Crystal record: Mg6La4AgAu (Fmm2)

This crystal was built from Mg3La2Ag (Pmm2) by replacing 50% of the Ag by Cu in an ordered pattern, then replacing Cu by Au.

Method
The geometry is from r2SCAN (our DFT code, 500 eV cutoff) under symmetry constraints. Values from the hybrid HSE06 (our DFT code) and PBEsol (our DFT code) follow a separate relaxation.

Computing times, on virtual CPUs of a shared AMD EPYC server
Method | k-points | One run
r2SCAN (our DFT code) | 6×6×6 | 2.9 min on 1 CPU
PBEsol (our DFT code) | 6×6×6 | 1.7 min on 1 CPU
r2SCAN+SOC (our DFT code) | 6×6×6 | 2.1 min on 4 CPUs
HSEsol (our DFT code) | 6×6×6 | 85 s on 12 CPUs
HSE06 (our DFT code) | 6×6×6 | 96 s on 12 CPUs
One run is the wall time to compute the 12-atom cell from scratch, at fixed geometry with those k-points, plus any analysis of its bands, orbitals and charges, which differs between methods.

HSE06 tends to make a metal's bands too wide and its moments too large, so a GGA is often nearer to measurement. The density of states is a broadened average over interpolated bands, and can be 20% or more from the value at the Fermi level itself.

Properties
Property | r2SCAN | HSE06 | PBEsol
Formation energy (eV/atom) | −0.228 | −0.242 | −0.209
Volume per atom (Å³) | 26.95 | 27.23 | 25.71
Bulk modulus (GPa) | n/a | n/a | 42
Density of states within 0.4 eV of E_F (states/eV per atom) | 0.79 | 0.69 | 0.84
Shear modulus (GPa) | n/a | n/a | 21

It has no band gap in r2SCAN. It has none in HSEsol or HSE06 either. PBEsol in the program GPAW has no result, as it didn't converge within the allowed steps.

Stability
At 0 K, r2SCAN finds no imaginary vibration at the zone centre, though the machine-learned potential SevenNet-l3i5 finds it unstable, with imaginary vibration at the zone centre (down to 50i cm⁻¹).

Structure
The crystal is orthorhombic (Fmm2). Its primitive cell in POSCAR format:
Mg6La4AgAu
1.0
-3.4832 5.1722 0
-3.4832 -5.1722 0
3.4832 0 8.9741
Mg Au Ag La
6 1 1 4
Direct
0.913 0.9082 0.3212
0.4082 0.413 0.3212
0.079 0.0797 0.6587
0.5797 0.579 0.6587
0.4125 0.9125 0.825
0.9148 0.4148 0.8296
0.0765 0.5765 0.1529
0.5764 0.0764 0.1528
0.0027 0.0027 0.0054
0.5027 0.5027 0.0054
0.4842 0.9842 0.471
0.9867 0.4867 0.471